Relaxed structures: In6Te3Se2S

Sheets with different numbers of (001) layers were taken from layered In6Te3Se2S, stacked as in the bulk. Indices refer to the conventional cell of the ordered crystal (Cm). Each sheet stands free in vacuum, and its atoms and in-plane lattice relaxed.

In6Te3Se2S (Cm), relaxed in PBE+D3(BJ) (GPAW):
{"group": "Cm", "cell": {"a": 11.926, "b": 4.249, "c": 14.113, "beta": 109.9}, "sites": [["In", "2a", 0.1112, 0, 0.3164], ["In", "2a", 0.1114, 0, 0.6539], ["In", "2a", 0.1117, 0, 0.9814], ["In", "2a", 0.3825, 0.5, 0.9998], ["In", "2a", 0.3855, 0.5, 0.6734], ["In", "2a", 0.3861, 0.5, 0.338], ["S", "2a", 0.1572, 0.5, 0.8898], ["Se", "2a", 0.155, 0.5, 0.5503], ["Se", "2a", 0.1559, 0.5, 0.2137], ["Te", "2a", 0.3473, 0, 0.7971], ["Te", "2a", 0.3475, 0, 0.4611], ["Te", "2a", 0.3486, 0, 0.125]]}

A sheet of In6Te3Se2S (Cm), 1 layer, relaxed in PBE+D3(BJ) (GPAW):
12
Lattice="6.1633 -0.0341 0 -1.409 3.9563 0 0 0 25.1271" pbc="T T F"
Se 0.243 2.316 6.132
In 4.681 3.896 7.452
In 2.093 2.974 7.994
Te 1.761 0.627 9.578
Se 4.794 1.707 10.936
In 3.098 3.332 12.279
In 0.525 2.416 12.734
Te 0.214 0.076 14.334
S 3.252 1.158 15.684
In 1.599 2.799 16.867
In 5.145 1.832 17.341
Te 3.458 3.46 18.978

A sheet of In6Te3Se2S (Cm), 2 layers, relaxed in PBE+D3(BJ) (GPAW):
24
Lattice="6.2218 -0.0206 0 -1.4137 3.9694 0 0 0 38.4331" pbc="T T F"
Se 0.303 2.344 5.929
In 4.794 3.944 7.245
In 2.185 3.015 7.756
Te 1.856 0.661 9.34
Se 4.906 1.747 10.66
In 3.213 3.381 12.012
In 0.621 2.458 12.414
Te 0.316 0.113 14.022
S 3.362 1.197 15.351
In 1.715 2.847 16.551
In 5.316 1.893 16.915
Te 3.64 3.533 18.552
Se 1.867 0.665 19.858
In 0.168 2.296 21.201
In 3.797 1.352 21.626
Te 2.074 2.975 23.228
Se 0.307 0.109 24.542
In 4.834 1.722 25.892
In 2.241 0.798 26.3
Te 0.522 2.422 27.906
S 3.58 3.512 29.228
In 3.338 1.189 30.413
In 0.698 0.249 30.857
Te 5.231 1.863 32.492
